Relaxed structures: AuCuIn4

Films of AuCuIn4 with (100) faces were cut to different thicknesses. Each has the bulk's composition, and bare surfaces. The in-plane lattice was held at the bulk's, and all atoms relaxed.

The (100) surface of AuCuIn4 (I422), 6.8 Å film, relaxed in PBEsol (GPAW):
12
Lattice="6.7817 0 0 0 5.3081 0 0 0 18.524" pbc="T T F"
In 1.327 1.51 6.461
In 5.455 3.798 6.461
Au 3.391 0 7.749
Cu 3.391 2.654 7.899
In 5.752 1.299 8.436
In 1.03 4.01 8.436
In 2.361 1.356 10.088
In 4.421 3.953 10.088
Cu 0 0 10.625
Au 0 2.654 10.775
In 4.718 1.144 12.063
In 2.064 4.164 12.063

The (100) surface of AuCuIn4 (I422), 10.2 Å film, relaxed in PBEsol (GPAW):
18
Lattice="6.7817 0 0 0 5.3081 0 0 0 21.9239" pbc="T T F"
In 1.267 1.569 6.566
In 5.514 3.739 6.566
Au 3.391 0 7.631
Cu 3.391 2.654 7.904
In 5.742 1.259 8.573
In 1.039 4.049 8.573
In 2.269 1.299 9.993
In 4.513 4.009 9.993
Cu 0 0 10.962
Au 0 2.654 10.962
In 4.513 1.299 11.931
In 2.269 4.009 11.931
In 1.039 1.259 13.351
In 5.742 4.049 13.351
Cu 3.391 2.654 14.02
Au 3.391 0 14.293
In 5.514 1.569 15.358
In 1.267 3.739 15.358

The (100) surface of AuCuIn4 (I422), 13.6 Å film, relaxed in PBEsol (GPAW):
24
Lattice="6.7817 0 0 0 5.3081 0 0 0 25.3238" pbc="T T F"
In 1.249 1.486 6.522
In 5.532 3.822 6.522
Au 3.391 0 7.64
Cu 3.391 2.654 7.852
In 5.741 1.298 8.591
In 1.041 4.01 8.591
In 2.256 1.31 9.931
In 4.525 3.998 9.931
Cu 0 0 10.984
Au 0 2.654 11.011
In 4.433 1.331 11.962
In 2.349 3.977 11.962
In 1.042 1.323 13.362
In 5.74 3.985 13.362
Au 3.391 0 14.313
Cu 3.391 2.654 14.34
In 5.647 1.344 15.393
In 1.134 3.964 15.393
In 2.35 1.356 16.733
In 4.432 3.952 16.733
Cu 0 0 17.472
Au 0 2.654 17.683
In 4.64 1.168 18.802
In 2.141 4.14 18.802
